Relaxed structures: TaW3

Films of TaW3 with (010) faces were cut to different thicknesses. Each has the bulk's composition, and bare surfaces. Indices refer to the conventional cell of the ordered crystal (Immm). On the cubic axes of the simpler crystal in which Ta and W aren't told apart, (010) is of the type {110}. The in-plane lattice was held at the bulk's, and all atoms relaxed.

The (010) surface of TaW3 (Immm), 4.5 Å film, relaxed in r2SCAN:
8
Lattice="9.0513 0 0 0 3.1944 0 0 0 15.2476" pbc="T T F"
Ta 4.526 1.597 6.423
W 2.193 0 6.611
W 6.858 0 6.611
W 0 1.597 6.63
W 4.526 0 8.617
W 2.332 1.597 8.637
W 6.719 1.597 8.637
Ta 0 0 8.825

The (010) surface of TaW3 (Immm), 4.5 Å film, relaxed in PBEsol:
8
Lattice="9.002 0 0 0 3.1786 0 0 0 15.2476" pbc="T T F"
Ta 4.501 1.589 6.432
W 2.186 0 6.613
W 6.816 0 6.613
W 0 1.589 6.637
W 4.501 0 8.61
W 2.315 1.589 8.634
W 6.687 1.589 8.634
Ta 0 0 8.816

The (010) surface of TaW3 (Immm), 6.7 Å film, relaxed in r2SCAN:
12
Lattice="9.0513 0 0 0 3.1944 0 0 0 17.4952" pbc="T T F"
W 0 1.597 6.518
Ta 4.526 1.597 6.476
W 2.208 0 6.585
W 6.843 0 6.585
Ta 0 0 8.748
W 4.526 0 8.748
W 2.29 1.597 8.748
W 6.761 1.597 8.748
W 2.208 0 10.91
W 6.843 0 10.91
W 0 1.597 10.977
Ta 4.526 1.597 11.019

The (010) surface of TaW3 (Immm), 6.7 Å film, relaxed in PBEsol:
12
Lattice="9.002 0 0 0 3.1786 0 0 0 17.4952" pbc="T T F"
W 0 1.589 6.532
Ta 4.501 1.589 6.489
W 2.2 0 6.596
W 6.802 0 6.596
Ta 0 0 8.748
W 4.501 0 8.748
W 2.277 1.589 8.748
W 6.725 1.589 8.748
W 2.2 0 10.899
W 6.802 0 10.899
W 0 1.589 10.963
Ta 4.501 1.589 11.006
